Relaxed structures: GeSe2

In a sheet of GeSe2, one Ge atom in 12 was replaced by Zr, Sb or Bi. All runs used one cell of 36 atoms, in which the atoms and the in-plane lattice relaxed.

A sheet of GeSe2, relaxed in PBE (Quantum ESPRESSO):
36
Lattice="0 12.564 0 -10.8807 -6.282 0 0 0 16.0352" pbc="T T F"
Se -9.067 -5.235 6.501
Se -7.254 -2.094 6.501
Se -3.627 -2.094 6.501
Se -9.067 1.047 6.501
Se -5.44 1.047 6.501
Se -1.813 1.047 6.501
Se -7.254 4.188 6.501
Se -3.627 4.188 6.501
Se 0 4.188 6.501
Se -5.44 7.329 6.501
Se -1.813 7.329 6.501
Se 0 10.47 6.501
Ge -9.067 -3.141 8.018
Ge -5.44 -3.141 8.018
Ge -7.254 0 8.018
Ge -3.627 0 8.018
Ge 0 0 8.018
Ge -9.067 3.141 8.018
Ge -5.44 3.141 8.018
Ge -1.813 3.141 8.018
Ge -7.254 6.282 8.018
Ge -3.627 6.282 8.018
Ge 0 6.282 8.018
Ge -1.813 9.423 8.018
Se -7.254 -4.188 9.534
Se -9.067 -1.047 9.534
Se -5.44 -1.047 9.534
Se -1.813 -1.047 9.534
Se -7.254 2.094 9.534
Se -3.627 2.094 9.534
Se 0 2.094 9.534
Se -9.067 5.235 9.534
Se -5.44 5.235 9.534
Se -1.813 5.235 9.534
Se -3.627 8.376 9.534
Se 0 8.376 9.534

Zr substituting for Ge in a sheet of GeSe2, 1 in 12, relaxed in PBE (Quantum ESPRESSO):
36
Lattice="0 12.6216 0 -10.9306 -6.3108 0 0 0 16.0352" pbc="T T F"
Se -7.275 -2.107 6.43
Se -9.117 1.042 6.43
Se -5.469 1.062 6.43
Se -3.655 4.204 6.43
Se -5.461 7.373 6.43
Se -1.813 7.352 6.43
Se -7.332 4.232 6.486
Se 0 4.154 6.486
Se -3.598 10.543 6.486
Se -1.771 1.022 6.607
Se -9.158 7.333 6.607
Se 0 10.575 6.607
Ge -7.287 -0.001 7.915
Ge -5.48 3.163 7.95
Ge -3.643 6.31 7.915
Ge 0 6.292 7.95
Ge -5.449 9.474 7.95
Ge -9.065 -3.149 7.98
Ge -3.671 0.033 7.98
Ge -9.124 3.113 7.98
Ge -1.864 3.161 7.98
Ge -7.259 6.344 7.98
Ge -1.806 9.424 7.98
Zr 0 12.621 8.557
Se -9.071 -1.03 9.458
Se -5.503 -1.032 9.458
Se -7.285 2.059 9.458
Se -3.688 2.129 9.497
Se -5.426 5.279 9.458
Se -1.858 5.281 9.458
Se -7.241 8.44 9.497
Se -3.644 8.37 9.458
Se 0 8.361 9.497
Se 0 2.324 9.713
Se -8.916 5.147 9.713
Se -2.013 11.458 9.713

Sb substituting for Ge in a sheet of GeSe2, 1 in 12, relaxed in PBE (Quantum ESPRESSO):
36
Lattice="0 12.6529 0 -10.9578 -6.3265 0 0 0 16.0352" pbc="T T F"
Se -9.034 -5.216 6.464
Se -7.293 -2.102 6.501
Se -3.654 -2.11 6.512
Se -9.132 1.041 6.501
Se -5.49 1.061 6.501
Se -1.924 1.111 6.464
Se -7.304 4.217 6.512
Se -3.664 4.224 6.501
Se 0 4.219 6.512
Se -5.467 7.388 6.501
Se -1.826 7.367 6.501
Se 0 10.432 6.464
Ge -5.479 -3.163 8.018
Ge -9.104 -3.115 8.018
Ge -7.305 0 8.018
Ge -3.708 0 8.018
Sb 0 0 8.018
Ge -9.104 3.115 8.018
Ge -5.479 3.163 8.018
Ge -1.854 3.211 8.018
Ge -7.25 6.326 8.018
Ge -3.653 6.326 8.018
Ge 0 6.326 8.018
Ge -1.854 9.441 8.018
Se -7.304 -4.217 9.523
Se -5.49 -1.061 9.534
Se -9.132 -1.041 9.534
Se -7.293 2.102 9.534
Se -3.654 2.11 9.523
Se -5.467 5.265 9.534
Se -1.826 5.285 9.534
Se -3.664 8.429 9.534
Se 0 8.433 9.523
Se -1.924 -1.111 9.571
Se 0 2.221 9.571
Se -9.034 5.216 9.571

Bi substituting for Ge in a sheet of GeSe2, 1 in 12, relaxed in PBE (Quantum ESPRESSO):
36
Lattice="0 12.6811 0 -10.9821 -6.3405 0 0 0 16.0352" pbc="T T F"
Se -8.905 -5.142 6.43
Se -2.077 1.199 6.43
Se 0 10.283 6.43
Se -7.304 -2.099 6.503
Se -3.676 -2.123 6.501
Se -9.148 1.035 6.503
Se -5.512 1.065 6.503
Se -7.306 4.218 6.501
Se -3.678 4.241 6.503
Se 0 4.245 6.501
Se -5.47 7.405 6.503
Se -1.834 7.375 6.503
Ge -5.491 -3.17 8.018
Ge -9.123 -3.121 8.018
Ge -7.321 0 8.018
Ge -3.717 0 8.018
Bi 0 0 8.018
Ge -9.123 3.121 8.018
Ge -5.491 3.17 8.018
Ge -1.859 3.219 8.018
Ge -7.265 6.341 8.018
Ge -3.661 6.341 8.018
Ge 0 6.341 8.018
Ge -1.859 9.462 8.018
Se -7.306 -4.218 9.534
Se -5.512 -1.065 9.532
Se -9.148 -1.035 9.532
Se -7.304 2.099 9.532
Se -3.676 2.123 9.534
Se -5.47 5.276 9.532
Se -1.834 5.306 9.532
Se -3.678 8.44 9.532
Se 0 8.436 9.534
Se -2.077 -1.199 9.605
Se 0 2.398 9.605
Se -8.905 5.142 9.605
